Crystal record: AuZn3 (Pmm2)

This crystal was built from AuAg3 (Pmm2) by replacing Ag by Zn.

Structure relaxed by PBEsol in the program VASP. Also run on that structure: the hybrid HSE06 (VASP) and the hybrid HSEsol (VASP). Relaxed separately: the machine-learned potential PET-OMAD-S.

Computing times, on virtual CPUs of a shared Intel Xeon server
Method | k-points | One run
PBEsol (VASP) | 12×8×7 | 66 s on 1 CPU
r2SCAN (VASP) | 12×8×7 | 4 min on 2 CPUs
SCAN+rVV10 (VASP) | 12×8×7 | 4 min on 2 CPUs
HSE06 (VASP) | 12×8×8 | 20 min on 16 CPUs
HSEsol (VASP) | 12×8×8 | 18 min on 16 CPUs
PET-OMAD-S | n/a | under 1 s on 1 CPU
One run is the wall time to compute the 4-atom cell from scratch, at fixed geometry with those k-points, plus any analysis of its bands, orbitals and charges, which differs between methods. HSE06 (VASP) takes its exact exchange from every second k-point along each axis. HSEsol (VASP) takes its exact exchange from every second k-point along each axis.

The Fermi velocity is from interpolated bands, which at times puts it 10 to 20% too low. HSE06 tends to make a metal's bands too wide and its moments too large, so a GGA is often nearer to measurement. HSEsol tends to make a metal's bands too wide and its moments too large, so a GGA is often nearer to measurement. HSEsol is HSE06's screened hybrid on PBEsol in place of PBE. The density of states is a broadened average over interpolated bands, and can be 20% or more from the value at the Fermi level itself.

Property | Method and value
Formation energy (eV/atom) | PBEsol gives −0.136, PET-OMAD-S gives −0.155
Volume per atom (Å³) | PBEsol gives 14.72, PET-OMAD-S gives 14.58
Bulk modulus (GPa) | PBEsol gives 119, PET-OMAD-S gives 111
Density of states at E_F (states/eV per atom) | PBEsol gives 0.23, HSE06 gives 0.19, HSEsol gives 0.19
Shear modulus (GPa) | PBEsol gives 41, PET-OMAD-S gives 29
Debye temperature from elasticity (K) | PBEsol gives 261, PET-OMAD-S gives 223
Highest phonon at Γ (cm⁻¹) | PBEsol gives 205, PET-OMAD-S gives 201
Mean Fermi velocity (10⁵ m/s) | PBEsol gives 12.0, HSE06 gives 14.3, HSEsol gives 14.2

It has no band gap in PBEsol. It has none in HSE06 or HSEsol either.

At 0 K, PBEsol finds no imaginary vibration at the zone centre, though PET-OMAD-S finds a vibration that is very soft or unstable.

The crystal is orthorhombic (Pmm2). Its primitive cell in extended XYZ format, in Å:
4
Lattice="2.8638 0 0 0 4.33 0 0 0 4.7495" pbc="T T T"
Zn 0 0 0.033
Zn 0 2.165 1.598
Zn 1.432 0 2.334
Au 1.432 2.165 3.946